Relaxed structures: Y2PdGe2

Films of Y2PdGe2 with (100) faces were cut to different thicknesses. Each has the bulk's composition, and bare surfaces. Indices refer to the conventional cell of the ordered crystal (P4/mbm). The in-plane lattice was held at the bulk's, and all atoms relaxed.

Y2PdGe2 (P4/mbm), relaxed in r2SCAN+SOC:
{"group": "P4/mbm", "cell": {"a": 6.872, "c": 4.367}, "sites": [["Ge", "4h", 0.1349, 0.3651, 0.5], ["Pd", "2b", 0, 0, 0.5], ["Y", "4g", 0.173, 0.673, 0]]}

The (100) surface of Y2PdGe2 (P4/mbm), 6.8 Å film, relaxed in r2SCAN:
10
Lattice="6.8727 0 0 0 4.367 0 0 0 18.7046" pbc="T T F"
Ge 2.681 2.183 6.471
Y 4.871 0 6.557
Pd 6.804 2.183 7.801
Y 1.916 0 8.366
Ge 4.346 2.183 8.5
Ge 0.909 2.183 10.204
Y 5.353 0 10.339
Pd 3.367 2.183 10.903
Y 1.435 0 12.147
Ge 6.117 2.183 12.234

The (100) surface of Y2PdGe2 (P4/mbm), 6.8 Å film, relaxed in PBEsol:
10
Lattice="6.7561 0 0 0 4.3726 0 0 0 18.7046" pbc="T T F"
Ge 2.544 2.186 6.516
Y 4.812 0 6.602
Pd 6.73 2.186 7.786
Y 1.918 0 8.433
Ge 4.265 2.186 8.504
Ge 0.887 2.186 10.201
Y 5.296 0 10.271
Pd 3.352 2.186 10.918
Y 1.434 0 12.103
Ge 5.922 2.186 12.189

The (100) surface of Y2PdGe2 (P4/mbm), 6.8 Å film, relaxed in r2SCAN+SOC:
10
Lattice="6.8718 0 0 0 4.3671 0 0 0 18.7046" pbc="T T F"
Ge 2.68 2.184 6.472
Y 4.872 0 6.558
Pd 6.802 2.184 7.802
Y 1.917 0 8.367
Ge 4.344 2.184 8.501
Ge 0.909 2.184 10.204
Y 5.352 0 10.337
Pd 3.366 2.184 10.903
Y 1.436 0 12.147
Ge 6.116 2.184 12.233

The (100) surface of Y2PdGe2 (P4/mbm), 10.1 Å film, relaxed in r2SCAN:
15
Lattice="6.8727 0 0 0 4.367 0 0 0 22.0829" pbc="T T F"
Y 4.765 0 6.522
Ge 2.525 2.183 6.461
Pd 6.68 2.183 7.757
Y 1.915 0 8.382
Ge 4.172 2.183 8.484
Y 5.506 0 9.957
Ge 0.923 2.183 10.121
Pd 3.436 2.183 11.041
Ge 5.95 2.183 11.962
Y 1.367 0 12.126
Ge 2.701 2.183 13.599
Y 4.958 0 13.701
Pd 0.193 2.183 14.326
Y 2.107 0 15.561
Ge 4.347 2.183 15.622

The (100) surface of Y2PdGe2 (P4/mbm), 10.1 Å film, relaxed in PBEsol:
15
Lattice="6.7561 0 0 0 4.3726 0 0 0 22.0829" pbc="T T F"
Ge 2.41 2.186 6.534
Y 4.736 0 6.588
Pd 6.624 2.186 7.765
Y 1.935 0 8.477
Ge 4.12 2.186 8.514
Y 5.425 0 9.972
Ge 0.92 2.186 10.128
Pd 3.378 2.186 11.041
Ge 5.836 2.186 11.955
Y 1.332 0 12.111
Y 4.821 0 13.606
Ge 2.636 2.186 13.568
Pd 0.133 2.186 14.318
Y 2.02 0 15.495
Ge 4.346 2.186 15.549

The (100) surface of Y2PdGe2 (P4/mbm), 10.1 Å film, relaxed in r2SCAN+SOC:
15
Lattice="6.8718 0 0 0 4.3671 0 0 0 22.0829" pbc="T T F"
Y 4.766 0 6.523
Ge 2.525 2.184 6.461
Pd 6.679 2.184 7.757
Y 1.914 0 8.382
Ge 4.171 2.184 8.484
Y 5.506 0 9.957
Ge 0.923 2.184 10.121
Pd 3.436 2.184 11.041
Ge 5.949 2.184 11.962
Y 1.366 0 12.126
Ge 2.701 2.184 13.599
Y 4.958 0 13.701
Pd 0.193 2.184 14.325
Y 2.106 0 15.56
Ge 4.347 2.184 15.622

The (100) surface of Y2PdGe2 (P4/mbm), 13.5 Å film, relaxed in r2SCAN:
20
Lattice="6.8727 0 0 0 4.367 0 0 0 25.4611" pbc="T T F"
Ge 2.579 2.183 6.424
Y 4.829 0 6.483
Pd 6.745 2.183 7.735
Y 1.987 0 8.377
Ge 4.231 2.183 8.438
Y 5.563 0 9.896
Ge 1.02 2.183 10.094
Pd 3.493 2.183 11.023
Ge 6.048 2.183 11.954
Y 1.306 0 12.108
Y 4.742 0 13.353
Ge 2.612 2.183 13.507
Pd 0.056 2.183 14.439
Ge 4.456 2.183 15.367
Y 2.127 0 15.565
Ge 0.794 2.183 17.023
Y 5.423 0 17.084
Pd 3.309 2.183 17.726
Y 1.392 0 18.978
Ge 6.015 2.183 19.037

The (100) surface of Y2PdGe2 (P4/mbm), 13.5 Å film, relaxed in PBEsol:
20
Lattice="6.7561 0 0 0 4.3726 0 0 0 25.4611" pbc="T T F"
Ge 2.436 2.186 6.526
Y 4.781 0 6.583
Pd 6.669 2.186 7.775
Y 1.995 0 8.489
Ge 4.158 2.186 8.499
Y 5.475 0 9.934
Ge 1.006 2.186 10.126
Pd 3.437 2.186 11.045
Ge 5.928 2.186 11.972
Y 1.274 0 12.123
Y 4.652 0 13.338
Ge 2.55 2.186 13.489
Pd 0.059 2.186 14.416
Ge 4.384 2.186 15.335
Y 2.097 0 15.527
Y 5.373 0 16.972
Ge 0.78 2.186 16.962
Pd 3.291 2.186 17.686
Y 1.403 0 18.878
Ge 5.814 2.186 18.935

The (100) surface of Y2PdGe2 (P4/mbm), 13.5 Å film, relaxed in r2SCAN+SOC:
20
Lattice="6.8718 0 0 0 4.3671 0 0 0 25.4611" pbc="T T F"
Ge 2.579 2.184 6.425
Y 4.829 0 6.484
Pd 6.744 2.184 7.736
Y 1.987 0 8.378
Ge 4.23 2.184 8.439
Y 5.563 0 9.897
Ge 1.019 2.184 10.094
Pd 3.492 2.184 11.023
Ge 6.047 2.184 11.955
Y 1.305 0 12.109
Y 4.741 0 13.352
Ge 2.611 2.184 13.506
Pd 0.056 2.184 14.439
Ge 4.455 2.184 15.367
Y 2.127 0 15.565
Ge 0.794 2.184 17.022
Y 5.423 0 17.083
Pd 3.308 2.184 17.725
Y 1.394 0 18.977
Ge 6.015 2.184 19.036
